Magnetic moments of Mn2ZrO4 (P4322)

The starting structure is that of Zn2TiO4 (P4322), with Zn replaced by Mn, and Ti replaced by Zr.

VASP relaxed the atoms and the lattice in PBE+U, with PBE PAW potentials (O, Mn_pv, Zr_sv), a 520 eV cutoff, Gaussian smearing of 0.05 eV, U = 3.9 eV on Mn d and 4×4×3 k-points along the computed cell's own vectors. r2SCAN was run once at that geometry, with no U, from the same starting spins. The spins are collinear and spin–orbit coupling is left out, so no moment has an orbital part. An atom's moment is the part within a sphere round it, so the atoms' moments needn't add up to the cell's. In a test, such moments on V to Ni lay typically 0.2 to 0.4 μB from measured ordered moments. In a test, a search of spin orders like the one below ended with antiparallel spins for three in four known antiferromagnets, and with parallel ones for seven in eight ferromagnets.

Computing times, on virtual CPUs of a shared server
Method | k-points | Work | Runs | Total CPU time
PBE+U (VASP) | 4×4×3 | 1 cell of 28 atoms, relaxed | 6 | 2.8 h
r2SCAN (VASP) | 4×4×3 | 1 cell of 28 atoms, fixed geometry | 1 | 50 min
A total includes any relaxation, mostly from another method's geometry, and further runs for band edges, spin states, other properties or references, whose cells and meshes can differ.

The PBE+U formation energy is against the pure elements, each relaxed by the same method but with no U on Mn. It includes the fitted corrections of Wang et al. (2021) that the Materials Project uses: −0.687 eV for each O and −1.668 eV for each Mn. In a test on known compounds, such values lay typically 0.05 eV per atom from measured enthalpies, and over 0.18 in one case of ten. It doesn't show whether the crystal is stable against other compounds.

The crystal is tetragonal, P4322 (No. 95), with a = 6.406 Å, c = 8.988 Å. These and the sites are of the conventional cell, and the computed one has 28 atoms.

Element | Site | Position | Spin moment in PBE+U (μB) | Spin moment in r2SCAN (μB)
O | 8d | 0.2625, 0.4793, 0.0152 | 0.01 | 0.01
O | 8d | 0.2610, 0.0184, 0.0033 | 0.03 | 0.03
Mn | 4a | 0, 0.2364, 0 | 4.58 | 4.49
Mn | 4c | 0.2543, 0.2543, 0.6250 | −4.58 | −4.47
Zr | 4b | 1/2, 0.2341, 0 | −0.03 | −0.04

Property | Method and value
Net spin moment of the 28-atom cell | PBE+U gives 0.00 μB, r2SCAN gives 0.00 μB
Formation energy | PBE+U gives −2.798 eV/atom
Volume | PBE+U gives 13.17 Å³ per atom

In PBE+U the state given has antiparallel spins that cancel, and a gap at the computed k-points. Its spins started with sizes of 5 μB on Mn. The crystal was first relaxed from a start with parallel spins, and two other patterns of signs were then tried at that geometry. The lower lay 34 meV per atom of Mn below the first state, so it was relaxed in its turn and is the one given. The first had parallel spins, with a net moment of 40.00 μB for this cell. An order that wasn't tried may lie lower. The relaxation kept the symmetry of the atoms and their starting spins. Any distortions of under 0.02 Å were then averaged out.